Relaxed structures: Pb2CdSnTe4

In Pb2CdSnTe4, a fraction x of the Cd atoms was replaced by Zn. Every composition used one cell of 16 atoms with 2 of these sites, and the atoms and the lattice relaxed.

Pb2CdSnTe4 (P4/mmm), relaxed in r2SCAN (VASP):
{"group": "P4/mmm", "cell": {"a": 4.527, "c": 12.746}, "sites": [["Cd", "1d", 0.5, 0.5, 0.5], ["Pb", "2g", 0, 0, 0.2534], ["Sn", "1c", 0.5, 0.5, 0], ["Te", "1a", 0, 0, 0], ["Te", "1b", 0, 0, 0.5], ["Te", "2h", 0.5, 0.5, 0.2565]]}

Pb2CdSnTe4 (P4/mmm), relaxed in PBEsol (VASP):
{"group": "P4/mmm", "cell": {"a": 4.459, "c": 12.595}, "sites": [["Cd", "1d", 0.5, 0.5, 0.5], ["Pb", "2g", 0, 0, 0.2531], ["Sn", "1c", 0.5, 0.5, 0], ["Te", "1a", 0, 0, 0], ["Te", "1b", 0, 0, 0.5], ["Te", "2h", 0.5, 0.5, 0.2545]]}

Pb2CdSnTe4 (P4/mmm), relaxed in vdW-DF-cx (SIESTA):
{"group": "P4/mmm", "cell": {"a": 4.503, "c": 12.702}, "sites": [["Cd", "1d", 0.5, 0.5, 0.5], ["Pb", "2g", 0, 0, 0.2529], ["Sn", "1c", 0.5, 0.5, 0], ["Te", "1a", 0, 0, 0], ["Te", "1b", 0, 0, 0.5], ["Te", "2h", 0.5, 0.5, 0.2557]]}

Pb4ZnCdSn2Te8 (I4/mmm), unstable to distortion according to a learned potential, relaxed in PBEsol (VASP):
{"group": "I4/mmm", "cell": {"a": 6.289, "c": 25.002}, "sites": [["Cd", "2a", 0, 0, 0], ["Pb", "8g", 0, 0.5, 0.1229], ["Sn", "4e", 0, 0, 0.2512], ["Te", "4c", 0, 0.5, 0], ["Te", "4d", 0, 0.5, 0.25], ["Te", "4e", 0, 0, 0.1254], ["Te", "4e", 0, 0, 0.3863], ["Zn", "2b", 0, 0, 0.5]]}

Pb4ZnCdSn2Te8 (I4/mmm), unstable to distortion according to a learned potential, relaxed in vdW-DF-cx (SIESTA):
{"group": "I4/mmm", "cell": {"a": 6.351, "c": 25.242}, "sites": [["Cd", "2a", 0, 0, 0], ["Pb", "8g", 0, 0.5, 0.1231], ["Sn", "4e", 0, 0, 0.2515], ["Te", "4c", 0, 0.5, 0], ["Te", "4d", 0, 0.5, 0.25], ["Te", "4e", 0, 0, 0.1246], ["Te", "4e", 0, 0, 0.386], ["Zn", "2b", 0, 0, 0.5]]}

Pb2ZnSnTe4 (P4/mmm), relaxed in r2SCAN (VASP):
{"group": "P4/mmm", "cell": {"a": 4.503, "c": 12.537}, "sites": [["Pb", "2g", 0, 0, 0.2564], ["Sn", "1c", 0.5, 0.5, 0], ["Te", "1a", 0, 0, 0], ["Te", "1b", 0, 0, 0.5], ["Te", "2h", 0.5, 0.5, 0.2688], ["Zn", "1d", 0.5, 0.5, 0.5]]}

Pb2ZnSnTe4 (P4/mmm), relaxed in PBEsol (VASP):
{"group": "P4/mmm", "cell": {"a": 4.434, "c": 12.399}, "sites": [["Pb", "2g", 0, 0, 0.255], ["Sn", "1c", 0.5, 0.5, 0], ["Te", "1a", 0, 0, 0], ["Te", "1b", 0, 0, 0.5], ["Te", "2h", 0.5, 0.5, 0.2655], ["Zn", "1d", 0.5, 0.5, 0.5]]}

Pb2ZnSnTe4 (P4/mmm), relaxed in vdW-DF-cx (SIESTA):
{"group": "P4/mmm", "cell": {"a": 4.479, "c": 12.544}, "sites": [["Pb", "2g", 0, 0, 0.2542], ["Sn", "1c", 0.5, 0.5, 0], ["Te", "1a", 0, 0, 0], ["Te", "1b", 0, 0, 0.5], ["Te", "2h", 0.5, 0.5, 0.2659], ["Zn", "1d", 0.5, 0.5, 0.5]]}
